Relaxed structures: KO2Cl

In KO2Cl, every K atom was replaced by Li, Na or Rb. Each began in the structure of KO2Cl, and the atoms and the lattice relaxed within its symmetry.

KO2Cl (Cmcm), relaxed in r2SCAN+D4:
{"group": "Cmcm", "cell": {"a": 6.14, "b": 6.274, "c": 7.267}, "sites": [["Cl", "4c", 0, 0.471, 0.75], ["K", "4a", 0, 0, 0], ["O", "8g", 0.2072, 0.3233, 0.75]]}

LiO2Cl (Cmcm), relaxed in r2SCAN:
{"group": "Cmcm", "cell": {"a": 5.182, "b": 7.151, "c": 6.072}, "sites": [["Cl", "4c", 0, 0.3893, 0.25], ["Li", "4a", 0, 0, 0], ["O", "8g", 0.2488, 0.4861, 0.75]]}

LiO2Cl (Cmcm), relaxed in PBEsol:
{"group": "Cmcm", "cell": {"a": 5.176, "b": 7.137, "c": 6.103}, "sites": [["Cl", "4c", 0, 0.3941, 0.25], ["Li", "4a", 0, 0, 0], ["O", "8g", 0.2491, 0.0187, 0.25]]}

LiO2Cl (Cmcm), relaxed in r2SCAN+D4:
{"group": "Cmcm", "cell": {"a": 5.178, "b": 7.009, "c": 6.035}, "sites": [["Cl", "4c", 0, 0.3892, 0.25], ["Li", "4a", 0, 0, 0], ["O", "8g", 0.2488, 0.4833, 0.75]]}

NaO2Cl (Cmcm), unstable to distortion according to a learned potential, relaxed in r2SCAN:
{"group": "Cmcm", "cell": {"a": 5.672, "b": 6.448, "c": 6.596}, "sites": [["Cl", "4c", 0, 0.4682, 0.25], ["Na", "4a", 0, 0, 0], ["O", "8g", 0.2255, 0.3899, 0.75]]}

NaO2Cl (Cmcm), unstable to distortion according to a learned potential, relaxed in PBEsol:
{"group": "Cmcm", "cell": {"a": 5.65, "b": 6.434, "c": 6.641}, "sites": [["Cl", "4c", 0, 0.4727, 0.25], ["Na", "4a", 0, 0, 0], ["O", "8g", 0.2275, 0.3852, 0.75]]}

NaO2Cl (Cmcm), unstable to distortion according to a learned potential, relaxed in r2SCAN+D4:
{"group": "Cmcm", "cell": {"a": 5.669, "b": 6.36, "c": 6.525}, "sites": [["Cl", "4c", 0, 0.472, 0.25], ["Na", "4a", 0, 0, 0], ["O", "8g", 0.2251, 0.3836, 0.75]]}

RbO2Cl (Cmcm), held on the lattice of KO2Cl, relaxed in r2SCAN:
{"group": "Cmcm", "cell": {"a": 6.144, "b": 6.333, "c": 7.339}, "sites": [["Cl", "4c", 0, 0.464, 0.75], ["O", "8g", 0.206, 0.3176, 0.75], ["Rb", "4a", 0, 0, 0]]}

RbO2Cl (Cmcm), held on the lattice of KO2Cl, relaxed in PBEsol:
{"group": "Cmcm", "cell": {"a": 6.072, "b": 6.369, "c": 7.385}, "sites": [["Cl", "4c", 0, 0.4586, 0.75], ["O", "8g", 0.2098, 0.3134, 0.75], ["Rb", "4a", 0, 0, 0]]}

RbO2Cl (Cmcm), held on the lattice of KO2Cl, relaxed in r2SCAN+D4:
{"group": "Cmcm", "cell": {"a": 6.139, "b": 6.275, "c": 7.267}, "sites": [["Cl", "4c", 0, 0.4666, 0.75], ["O", "8g", 0.2058, 0.3186, 0.75], ["Rb", "4a", 0, 0, 0]]}
